HfNiGa (I4mm)

HfNiGa was derived from TaNiGa (I4mm) by replacing Ta by Hf.

We optimised the atoms and lattice with plane-wave r2SCAN, keeping the symmetry. For comparison we relaxed it with the hybrid HSE06.

Computing times, on virtual CPUs of a shared AMD EPYC server
Method | k-points | One run
r2SCAN | 13×13×13 | 59 s on 1 CPU
r2SCAN+rVV10 | 13×13×13 | 43 s on 1 CPU
HSE06 | 11×11×11 | 63 s on 6 CPUs
PBEsol+DMFT (w2dynamics) | 18×18×18 | not given
One run is the wall time to compute the 3-atom cell from scratch, at fixed geometry with those k-points, plus any analysis of its bands, orbitals and charges, which differs between methods. DMFT's k-points and times are for primitive cells, which can have fewer atoms, and one run covers its bands and all the iterations of its loop.

The properties listed below are for a state with no moment on Ni. The plasma energy is the unscreened one, from the bands' slopes on the Fermi surface, which was sampled on a fine grid of its own, and not on the k-mesh. It is not the plasmon's energy, which is shifted by transitions between bands. Among metals that have been measured, Drude fits to optical data mostly come within 10% of such values for simple and noble metals. They are up to about 40% lower for transition metals and their compounds, and lower still for strongly correlated ones. The mean over directions is a root mean square. Spin-orbit coupling can matter with Hf: in tests on metals with 5d elements, it lowered the plasma energy by 5% typically and 17% at most. The resistivity is only the part that phonons cause in a perfect, ordered crystal, by the Boltzmann equation with harmonic phonons and no thermal expansion. In tests, half of 74 compounds measured 1.1 to 2 times r2SCAN's value, or 1.2 to 2.1 times PBEsol's, in part from their defects. A quarter measured more, carbides often several times as much, and a few about a third less than was computed. Spin-orbit coupling is left out, and can matter with Hf: in tests with Ta, W, Re, Ir and Pt, leaving it out put the resistivity 4 to 36% low. With a mean free path under about 3 nm a real metal's resistivity begins to saturate. That is left out, and may be why PBEsol puts titanium's and vanadium's about 25% high. Vanadium's is 60% high in r2SCAN, which makes its coupling too strong. The mean over directions is the inverse of the mean conductivity, and is near a polycrystal's value. HSE06 tends to make a metal's bands too wide and its moments too large, so a GGA is often nearer to measurement.

data_HfNiGa
_symmetry_space_group_name_H-M 'I4mm'
_symmetry_Int_Tables_number 107
_cell_length_a 3.027
_cell_length_b 3.027
_cell_length_c 9.928
_cell_angle_alpha 90
_cell_angle_beta 90
_cell_angle_gamma 90
loop_
_atom_site_label
_atom_site_fract_x
_atom_site_fract_y
_atom_site_fract_z
Ni1 0 0 0.6765
Ga1 0 0 0.3054
Hf1 0 0 0.0028

At 0 K, r2SCAN finds no imaginary vibration in a supercell of 375 atoms.

Formation energy (eV/atom): r2SCAN gives −0.411, HSE06 gives −0.415
Volume per atom (Å³): r2SCAN gives 15.16, HSE06 gives 15.33
Resistivity from phonons at 300 K (mean over directions), in μΩ cm: r2SCAN gives 52.9
Drude plasma energy (mean over directions), in eV: r2SCAN gives 4.77

It has no band gap in r2SCAN, and the states at the Fermi level are mainly Hf d and Ni d. It has none in HSE06 either. Dynamical mean-field theory (PBEsol+DMFT in w2dynamics; U = 8.5 eV and J = 0.93 eV on Ni d) describes the paramagnet at 600 K. Such results depend on U and J. The paramagnet is a Fermi liquid. It has a mass enhancement of 1.1 and no large unscreened d moment.